Relaxed structures: WMo5N6

In WMo5N6, one Mo atom in 20 (site 1 of 3) was replaced by Zr or Sb. All runs used one cell of 48 atoms, in which the atoms and the lattice relaxed.

WMo5N6 (R32), relaxed in r2SCAN:
{"group": "R32", "cell": {"a": 4.958, "c": 17.077}, "sites": [["Mo", "3a", 0, 0, 0], ["Mo", "6c", 0, 0, 0.1666], ["Mo", "6c", 0, 0, 0.3328], ["N", "18f", 0.0008, 0.3298, 0.5823], ["W", "3b", 0, 0, 0.5]]}

WMo5N6 (R32), relaxed in PBEsol:
{"group": "R32", "cell": {"a": 4.93, "c": 16.984}, "sites": [["Mo", "3a", 0, 0, 0], ["Mo", "6c", 0, 0, 0.1666], ["Mo", "6c", 0, 0, 0.3328], ["N", "18f", 0.0007, 0.3304, 0.5826], ["W", "3b", 0, 0, 0.5]]}

WMo5N6 (R32), relaxed in HSE06:
{"group": "R32", "cell": {"a": 4.923, "c": 16.952}, "sites": [["Mo", "3a", 0, 0, 0], ["Mo", "6c", 0, 0, 0.1666], ["Mo", "6c", 0, 0, 0.3328], ["N", "18f", 0.0011, 0.3303, 0.5825], ["W", "3b", 0, 0, 0.5]]}

WMo5N6 (R32), relaxed in HSEsol:
{"group": "R32", "cell": {"a": 4.897, "c": 16.865}, "sites": [["Mo", "3a", 0, 0, 0], ["Mo", "6c", 0, 0, 0.1666], ["Mo", "6c", 0, 0, 0.3328], ["N", "18f", 0.0011, 0.3305, 0.5826], ["W", "3b", 0, 0, 0.5]]}

Zr substituting for Mo (site 1 of 3) in WMo5N6 (R32), 1 in 20, relaxed in r2SCAN:
{"group": "R32", "cell": {"a": 9.943, "c": 17.117}, "sites": [["Mo", "6c", 0, 0, 0.1671], ["Mo", "6c", 0, 0, 0.3328], ["Mo", "9d", 0, 0.4989, 0], ["Mo", "18f", 0.0001, 0.4989, 0.1665], ["Mo", "18f", 0.0063, 0.5027, 0.3329], ["N", "18f", 0.0003, 0.8324, 0.7519], ["N", "18f", 0.0006, 0.336, 0.4182], ["N", "18f", 0.0015, 0.8364, 0.4182], ["N", "18f", 0.0022, 0.8302, 0.915], ["W", "3b", 0, 0, 0.5], ["W", "9e", 0, 0.5004, 0.5], ["Zr", "3a", 0, 0, 0]]}

Zr substituting for Mo (site 1 of 3) in WMo5N6 (R32), 1 in 20, relaxed in PBEsol:
{"group": "R32", "cell": {"a": 9.888, "c": 17.014}, "sites": [["Mo", "6c", 0, 0, 0.1671], ["Mo", "6c", 0, 0, 0.3328], ["Mo", "9d", 0, 0.4992, 0], ["Mo", "18f", 0.0001, 0.4991, 0.1664], ["Mo", "18f", 0.0056, 0.503, 0.3328], ["N", "18f", 0.0001, 0.8327, 0.7516], ["N", "18f", 0.0004, 0.3355, 0.4178], ["N", "18f", 0.0014, 0.8361, 0.4179], ["N", "18f", 0.0017, 0.8299, 0.9152], ["W", "3b", 0, 0, 0.5], ["W", "9e", 0, 0.5003, 0.5], ["Zr", "3a", 0, 0, 0]]}

Sb substituting for Mo (site 1 of 3) in WMo5N6 (R32), 1 in 20, relaxed in r2SCAN:
{"group": "R32", "cell": {"a": 9.94, "c": 17.364}, "sites": [["Mo", "6c", 0, 0, 0.1708], ["Mo", "6c", 0, 0, 0.3338], ["Mo", "9d", 0, 0.498, 0], ["Mo", "18f", 0.0013, 0.4992, 0.1643], ["Mo", "18f", 0.0079, 0.4923, 0.3312], ["N", "18f", 0, 0.8357, 0.5817], ["N", "18f", 0.0011, 0.3365, 0.4204], ["N", "18f", 0.0022, 0.8311, 0.7489], ["N", "18f", 0.0033, 0.8299, 0.0956], ["Sb", "3a", 0, 0, 0], ["W", "3b", 0, 0, 0.5], ["W", "9e", 0, 0.502, 0.5]]}

Sb substituting for Mo (site 1 of 3) in WMo5N6 (R32), 1 in 20, relaxed in PBEsol:
{"group": "R32", "cell": {"a": 9.904, "c": 17.175}, "sites": [["Mo", "6c", 0, 0, 0.1701], ["Mo", "6c", 0, 0, 0.3336], ["Mo", "9d", 0, 0.5009, 0], ["Mo", "18f", 0.0017, 0.4994, 0.1645], ["Mo", "18f", 0.0072, 0.4975, 0.3313], ["N", "18f", 0.0005, 0.8362, 0.4179], ["N", "18f", 0.0013, 0.3316, 0.7512], ["N", "18f", 0.0019, 0.8317, 0.7489], ["N", "18f", 0.0035, 0.8288, 0.0942], ["Sb", "3a", 0, 0, 0], ["W", "3b", 0, 0, 0.5], ["W", "9e", 0, 0.5016, 0.5]]}

Sb substituting for Mo (site 1 of 3) in WMo5N6 (R32), 1 in 20, relaxed in HSE06:
{"group": "R32", "cell": {"a": 9.864, "c": 17.313}, "sites": [["Mo", "6c", 0, 0, 0.1708], ["Mo", "6c", 0, 0, 0.3335], ["Mo", "9d", 0, 0.4941, 0], ["Mo", "18f", 0.0017, 0.4997, 0.1641], ["Mo", "18f", 0.0076, 0.4886, 0.3309], ["N", "18f", 0.0004, 0.8355, 0.5814], ["N", "18f", 0.0007, 0.3366, 0.4219], ["N", "18f", 0.0018, 0.8306, 0.7495], ["N", "18f", 0.0048, 0.8308, 0.0962], ["Sb", "3a", 0, 0, 0], ["W", "3b", 0, 0, 0.5], ["W", "9e", 0, 0.5029, 0.5]]}

Sb substituting for Mo (site 1 of 3) in WMo5N6 (R32), 1 in 20, relaxed in HSEsol:
{"group": "R32", "cell": {"a": 9.812, "c": 17.176}, "sites": [["Mo", "6c", 0, 0, 0.1704], ["Mo", "6c", 0, 0, 0.3334], ["Mo", "9d", 0, 0.4949, 0], ["Mo", "18f", 0.0016, 0.4997, 0.1643], ["Mo", "18f", 0.0073, 0.4906, 0.3312], ["N", "18f", 0.0001, 0.8353, 0.5817], ["N", "18f", 0.0009, 0.3361, 0.4211], ["N", "18f", 0.0015, 0.8307, 0.7495], ["N", "18f", 0.004, 0.8299, 0.095], ["Sb", "3a", 0, 0, 0], ["W", "3b", 0, 0, 0.5], ["W", "9e", 0, 0.5022, 0.5]]}
